Computed properties of Sr3CaSc2Ru2O12 (R3)

Sr3CaSc2Ru2O12 was built from Sr2LaRuO6 (R-3; itself made from Ba2LaRuO6 by substitution) by replacing La by Sc, then replacing 25% of the Sr by Ca in an ordered pattern.

VASP relaxed the cell in PBE, with PBE PAW potentials (O, Ca_sv, Sc_sv, Sr_sv, Ru_pv), a 520 eV cutoff, Gaussian smearing of 0.02 eV. A copy was also relaxed with the machine-learned potential SevenNet-l3i5.

Computing times, on virtual CPUs of a shared server
Method | k-points | One run
PBE (VASP) | 4×4×4 | 6.1 min on 8 CPUs
SevenNet-l3i5 | n/a | 2.3 s on 1 CPU
One run is the wall time to compute the 20-atom cell from scratch, at fixed geometry with those k-points, plus any analysis of its bands, orbitals and charges, which differs between methods.

The spins were started parallel, and another order may lie lower.

{"space_group": "R3 (No. 146, hexagonal axes)", "abc_angstrom": [5.686, 5.686, 27.499], "angles": [90, 90, 120], "sites": [["O", "9b", 0.5592, 0.0137, 0.1252], ["O", "9b", 0.3192, 0.2168, 0.2907], ["O", "9b", 0.3444, 0.1212, 0.0431], ["O", "9b", 0.0835, 0.3198, 0.2095], ["Ca", "3a", 0, 0, 0.8699], ["Sr", "3a", 0, 0, 0.3743], ["Sr", "3a", 0, 0, 0.625], ["Sr", "3a", 0, 0, 0.1253], ["Ru", "3a", 0, 0, 0.7503], ["Ru", "3a", 0, 0, 0.2498], ["Sc", "3a", 0, 0, 0.9989], ["Sc", "3a", 0, 0, 0.5009]]}

Method | Band gap (eV) | Formation energy (eV/atom) | Spin moment per atom (μB) | Volume per atom (Å³)
PBE | 0.06 | −2.488 | 0.30 | 12.83
SevenNet-l3i5 | n/a | −2.460 | n/a | 12.92

The PBE gap is so narrow that the bands may be crossed or inverted.

At 0 K, SevenNet-l3i5 finds it unstable against strain. Its PBE energy of mixing from Sr2ScRuO6 and Ca2ScRuO6 in the R-3 structure is +5 meV/atom.